Relaxed structures: TiNbCN

Films of TiNbCN with (11-20) faces were cut to different thicknesses. Each has the bulk's composition, and bare surfaces. The in-plane lattice was held at the bulk's, and all atoms relaxed.

The (11-20) surface of TiNbCN (R3m), 4.6 Å film, relaxed in PBE (VASP):
12
Lattice="5.3897 0 0 -1.7679 5.0458 0 0 0 16.0868" pbc="T T F"
C 4.464 2.568 6.45
N 2.648 0.003 6.565
Ti 1.008 1.212 6.677
Nb 2.677 3.777 6.659
C 0.038 0 8.043
Nb 3.659 1.309 8.043
N 1.78 2.507 8.043
Ti 0.004 3.77 8.043
Ti 1.008 1.212 9.41
Nb 2.677 3.777 9.428
N 2.648 0.003 9.521
C 4.464 2.568 9.636

The (11-20) surface of TiNbCN (R3m), 6.2 Å film, relaxed in PBE (VASP):
16
Lattice="5.3897 0 0 -1.7679 5.0458 0 0 0 17.6302" pbc="T T F"
C 4.47 2.562 6.475
N 0.901 5.032 6.578
Ti 0.976 1.245 6.701
Nb 2.69 3.78 6.672
Ti -0.02 3.776 7.949
C 0.045 0.016 7.995
Nb 3.647 1.273 7.975
N 1.777 2.499 7.994
C -0.839 2.539 9.635
N 0.893 5.022 9.636
Ti 0.864 1.253 9.681
Nb 2.763 3.796 9.655
Ti 0.092 3.768 10.929
Nb 3.574 1.257 10.958
N 1.785 2.509 11.053
C 5.354 0.039 11.155

The (11-20) surface of TiNbCN (R3m), 7.7 Å film, relaxed in PBE (VASP):
20
Lattice="5.3897 0 0 -1.7679 5.0458 0 0 0 19.1736" pbc="T T F"
C 4.492 2.561 6.477
N 0.893 5.031 6.564
Ti 0.983 1.247 6.707
Nb 2.669 3.795 6.68
Nb 3.651 1.292 7.92
C 0.04 0.004 8.008
N 1.774 2.502 8.029
Ti -0.005 3.784 7.962
Ti 0.861 1.241 9.587
C -0.854 2.523 9.587
Nb 2.747 3.756 9.587
N 0.891 5.03 9.587
N 1.774 2.502 11.144
C 0.04 0.004 11.166
Ti -0.005 3.784 11.212
Nb 3.651 1.292 11.253
Ti 0.983 1.247 12.467
Nb 2.669 3.795 12.494
N 0.893 5.031 12.61
C 4.492 2.561 12.696

The (11-20) surface of TiNbCN (R3m), 9.3 Å film, relaxed in PBE (VASP):
24
Lattice="5.3897 0 0 -1.7679 5.0458 0 0 0 20.7171" pbc="T T F"
C -0.889 2.556 6.474
N 0.9 5.035 6.57
Ti 0.976 1.246 6.696
Nb 2.674 3.798 6.673
Nb 3.653 1.3 7.933
C 0.048 0.02 8.013
N 1.765 2.492 8.022
Ti -0.007 3.784 7.954
Nb 2.742 3.771 9.538
Ti 0.86 1.244 9.598
C -0.857 2.528 9.591
N 0.898 5.022 9.615
C 0.027 0.005 11.126
N 1.782 2.499 11.102
Ti -0.024 3.767 11.119
Nb 3.626 1.248 11.179
C -0.836 2.543 12.704
N 0.882 5.015 12.695
Ti 0.877 1.261 12.763
Nb 2.769 3.823 12.784
Nb 3.558 1.275 14.044
Ti 0.092 3.769 14.021
N 1.784 2.512 14.147
C -0.005 0.033 14.243
